Relaxed structures: HfTi3Si4

A uniaxial stress strained HfTi3Si4 along [001]. Positive strain is tensile. Indices refer to the conventional cell of the ordered crystal (Pm). The atoms and the rest of the lattice relaxed, so that the only stress is the imposed one.

HfTi3Si4 (Pm), -2.4% uniaxial strain along [001], relaxed in PBEsol (VASP):
{"group": "Pm", "cell": {"a": 5.055, "b": 3.688, "c": 6.409, "beta": 90.6}, "sites": [["Hf", "1a", 0.8694, 0, 0.8261], ["Si", "1a", 0.149, 0, 0.4515], ["Si", "1a", 0.3575, 0, 0.9597], ["Si", "1b", 0.638, 0.5, 0.0554], ["Si", "1b", 0.8567, 0.5, 0.5323], ["Ti", "1a", 0.6279, 0, 0.327], ["Ti", "1b", 0.1287, 0.5, 0.174], ["Ti", "1b", 0.3729, 0.5, 0.674]]}

HfTi3Si4 (Pm), -1.2% uniaxial strain along [001], relaxed in PBEsol (VASP):
{"group": "Pm", "cell": {"a": 5.045, "b": 3.67, "c": 6.488, "beta": 90.57}, "sites": [["Hf", "1a", 0.8696, 0, 0.8248], ["Si", "1a", 0.1495, 0, 0.4518], ["Si", "1a", 0.357, 0, 0.9602], ["Si", "1b", 0.6389, 0.5, 0.0551], ["Si", "1b", 0.8558, 0.5, 0.5322], ["Ti", "1a", 0.6279, 0, 0.3256], ["Ti", "1b", 0.1284, 0.5, 0.1751], ["Ti", "1b", 0.373, 0.5, 0.6751]]}

HfTi3Si4 (Pm), +1.2% uniaxial strain along [001], relaxed in PBEsol (VASP):
{"group": "Pm", "cell": {"a": 5.025, "b": 3.637, "c": 6.646, "beta": 90.51}, "sites": [["Hf", "1a", 0.87, 0, 0.8224], ["Si", "1a", 0.1506, 0, 0.4525], ["Si", "1a", 0.3559, 0, 0.9609], ["Si", "1b", 0.6407, 0.5, 0.0545], ["Si", "1b", 0.8539, 0.5, 0.5321], ["Ti", "1a", 0.6279, 0, 0.3232], ["Ti", "1b", 0.1278, 0.5, 0.1773], ["Ti", "1b", 0.3732, 0.5, 0.6771]]}

HfTi3Si4 (Pm), +2.4% uniaxial strain along [001], relaxed in PBEsol (VASP):
{"group": "Pm", "cell": {"a": 5.014, "b": 3.621, "c": 6.724, "beta": 90.48}, "sites": [["Hf", "1a", 0.8702, 0, 0.8213], ["Si", "1a", 0.1512, 0, 0.4528], ["Si", "1a", 0.3553, 0, 0.9611], ["Si", "1b", 0.6416, 0.5, 0.0543], ["Si", "1b", 0.853, 0.5, 0.5321], ["Ti", "1a", 0.6279, 0, 0.3221], ["Ti", "1b", 0.1276, 0.5, 0.1783], ["Ti", "1b", 0.3732, 0.5, 0.678]]}

HfTi3Si4 (Pm), +2.4% uniaxial strain along [001], other dimensions held, relaxed in PBEsol (VASP):
{"group": "Pm", "cell": {"a": 5.035, "b": 3.653, "c": 6.724, "beta": 90.55}, "sites": [["Hf", "1a", 0.8697, 0, 0.8214], ["Si", "1a", 0.1509, 0, 0.4528], ["Si", "1a", 0.3555, 0, 0.9612], ["Si", "1b", 0.6413, 0.5, 0.054], ["Si", "1b", 0.8534, 0.5, 0.5322], ["Ti", "1a", 0.6282, 0, 0.3222], ["Ti", "1b", 0.128, 0.5, 0.1782], ["Ti", "1b", 0.3729, 0.5, 0.678]]}
